Relaxed structures: MnCo2Si

Biaxial strain was applied to MnCo2Si in the (111) plane. Positive strain is tensile. The atoms and the rest of the lattice relaxed, so that the only stress is the imposed one.

MnCo2Si (Fm-3m), -2% biaxial strain in the (111) plane, spin-polarized, relaxed in PBEsol (VASP):
{"group": "R-3m", "cell": {"a": 3.853, "c": 9.759}, "sites": [["Co", "6c", 0, 0, 0.249], ["Mn", "3a", 0, 0, 0], ["Si", "3b", 0, 0, 0.5]]}

MnCo2Si (Fm-3m), -2% biaxial strain in the (111) plane, spin-polarized, relaxed in LDA (our DFT code):
{"group": "R-3m", "cell": {"a": 3.816, "c": 9.673}, "sites": [["Co", "6c", 0, 0, 0.249], ["Mn", "3a", 0, 0, 0], ["Si", "3b", 0, 0, 0.5]]}

MnCo2Si (Fm-3m), -2% biaxial strain in the (111) plane, spin-polarized, relaxed in r2SCAN (our DFT code):
{"group": "R-3m", "cell": {"a": 3.87, "c": 9.788}, "sites": [["Co", "6c", 0, 0, 0.249], ["Mn", "3a", 0, 0, 0], ["Si", "3b", 0, 0, 0.5]]}

MnCo2Si (Fm-3m), -1% biaxial strain in the (111) plane, spin-polarized, relaxed in PBEsol (VASP):
{"group": "R-3m", "cell": {"a": 3.892, "c": 9.691}, "sites": [["Co", "6c", 0, 0, 0.2495], ["Mn", "3a", 0, 0, 0], ["Si", "3b", 0, 0, 0.5]]}

MnCo2Si (Fm-3m), -1% biaxial strain in the (111) plane, spin-polarized, relaxed in LDA (our DFT code):
{"group": "R-3m", "cell": {"a": 3.855, "c": 9.602}, "sites": [["Co", "6c", 0, 0, 0.2495], ["Mn", "3a", 0, 0, 0], ["Si", "3b", 0, 0, 0.5]]}

MnCo2Si (Fm-3m), -1% biaxial strain in the (111) plane, spin-polarized, relaxed in r2SCAN (our DFT code):
{"group": "R-3m", "cell": {"a": 3.909, "c": 9.727}, "sites": [["Co", "6c", 0, 0, 0.2495], ["Mn", "3a", 0, 0, 0], ["Si", "3b", 0, 0, 0.5]]}

MnCo2Si (Fm-3m), +1% biaxial strain in the (111) plane, spin-polarized, relaxed in PBEsol (VASP):
{"group": "R-3m", "cell": {"a": 3.971, "c": 9.575}, "sites": [["Co", "6c", 0, 0, 0.2505], ["Mn", "3a", 0, 0, 0], ["Si", "3b", 0, 0, 0.5]]}

MnCo2Si (Fm-3m), +1% biaxial strain in the (111) plane, spin-polarized, relaxed in LDA (our DFT code):
{"group": "R-3m", "cell": {"a": 3.933, "c": 9.48}, "sites": [["Co", "6c", 0, 0, 0.2505], ["Mn", "3a", 0, 0, 0], ["Si", "3b", 0, 0, 0.5]]}

MnCo2Si (Fm-3m), +1% biaxial strain in the (111) plane, spin-polarized, relaxed in r2SCAN (our DFT code):
{"group": "R-3m", "cell": {"a": 3.988, "c": 9.622}, "sites": [["Co", "6c", 0, 0, 0.2505], ["Mn", "3a", 0, 0, 0], ["Si", "3b", 0, 0, 0.5]]}

MnCo2Si (Fm-3m), +2% biaxial strain in the (111) plane, spin-polarized, relaxed in PBEsol (VASP):
{"group": "R-3m", "cell": {"a": 4.01, "c": 9.525}, "sites": [["Co", "6c", 0, 0, 0.251], ["Mn", "3a", 0, 0, 0], ["Si", "3b", 0, 0, 0.5]]}

MnCo2Si (Fm-3m), +2% biaxial strain in the (111) plane, spin-polarized, relaxed in LDA (our DFT code):
{"group": "R-3m", "cell": {"a": 3.972, "c": 9.427}, "sites": [["Co", "6c", 0, 0, 0.251], ["Mn", "3a", 0, 0, 0], ["Si", "3b", 0, 0, 0.5]]}

MnCo2Si (Fm-3m), +2% biaxial strain in the (111) plane, spin-polarized, relaxed in r2SCAN (our DFT code):
{"group": "R-3m", "cell": {"a": 4.027, "c": 9.577}, "sites": [["Co", "6c", 0, 0, 0.251], ["Mn", "3a", 0, 0, 0], ["Si", "3b", 0, 0, 0.5]]}

MnCo2Si (Fm-3m), +2% biaxial strain in the (111) plane, other dimensions held, spin-polarized, relaxed in PBEsol (VASP):
{"group": "R-3m", "cell": {"a": 4.01, "c": 9.63}, "sites": [["Co", "6c", 0, 0, 0.2507], ["Mn", "3a", 0, 0, 0], ["Si", "3b", 0, 0, 0.5]]}

MnCo2Si (Fm-3m), +2% biaxial strain in the (111) plane, other dimensions held, spin-polarized, relaxed in LDA (our DFT code):
{"group": "R-3m", "cell": {"a": 3.972, "c": 9.538}, "sites": [["Co", "6c", 0, 0, 0.2507], ["Mn", "3a", 0, 0, 0], ["Si", "3b", 0, 0, 0.5]]}

MnCo2Si (Fm-3m), +2% biaxial strain in the (111) plane, other dimensions held, spin-polarized, relaxed in r2SCAN (our DFT code):
{"group": "R-3m", "cell": {"a": 4.027, "c": 9.672}, "sites": [["Co", "6c", 0, 0, 0.2507], ["Mn", "3a", 0, 0, 0], ["Si", "3b", 0, 0, 0.5]]}
